PbCaF4 (R-3m)

PbCaF4 was built from SrCaF4 (R-3m; itself made from CaF2 by substitution) by replacing Sr by Pb.

The geometry is from PBEsol (Quantum ESPRESSO, 45 Ry cutoff) under symmetry constraints. Single-point runs followed with the hybrid HSE06@PBE (GPAW). Values from the machine-learned potential PET-MAD-S 1.6+D3(BJ) follow a separate relaxation.

Computing times, on virtual CPUs of a shared server
Method | k-points | One run
PBEsol (Quantum ESPRESSO) | 7×7×7 | 2 min on 1 CPU
r2SCAN (VASP) | 7×7×7 | not given
HSE06@PBE (GPAW) | 4×4×4 | not given
PET-MAD-S 1.6+D3(BJ) | n/a | 1.2 s on 1 CPU
One run is the wall time to compute the 6-atom cell from scratch, at fixed geometry with those k-points, plus any analysis of its bands, orbitals and charges, which differs between methods.

The HSE06@PBE k-mesh misses a band edge, which was reached by a step of 0.08 eV along the PBEsol bands. Spin-orbit coupling is left out of the properties listed below, though the crystal holds Pb. In PBEsol, the valence edge lies off the points of symmetry and was only roughly located, which at times puts the hole mass 10% or more off.

The crystal is trigonal (R-3m). Its primitive cell in extended XYZ format, in Å:
6
Lattice="2.0045 3.4719 0 -2.0045 3.4719 0 0 -2.3146 6.539" pbc="T T T"
F 0 4.629 4.219
F 0 2.315 5.828
F 0 2.315 0.711
F 0 0 2.32
Ca 0 0 0
Pb 0 2.315 3.27

Ca has 8 F at 2.32 to 2.42 Å; Pb has 8 F at 2.50 to 2.56 Å.

At 0 K, PBEsol finds no imaginary vibration at the zone centre.

Property | Method and value
Band gap (eV) | PBEsol gives 4.49, HSE06@PBE gives 5.85
Formation energy (eV/atom) | PBEsol gives −3.139, PET-MAD-S 1.6+D3(BJ) gives −3.432
Volume per atom (Å³) | PBEsol gives 15.17, PET-MAD-S 1.6+D3(BJ) gives 15.30
Bulk modulus (GPa) | PBEsol gives 80, PET-MAD-S 1.6+D3(BJ) gives 79
Harmonic-mean electron mass (m_e) | PBEsol gives 0.575
Harmonic-mean hole mass (m_e) | PBEsol gives 4.65

In PBEsol the gap is indirect; the valence edge is mainly F p and Pb s; the conduction edge is mainly Pb p.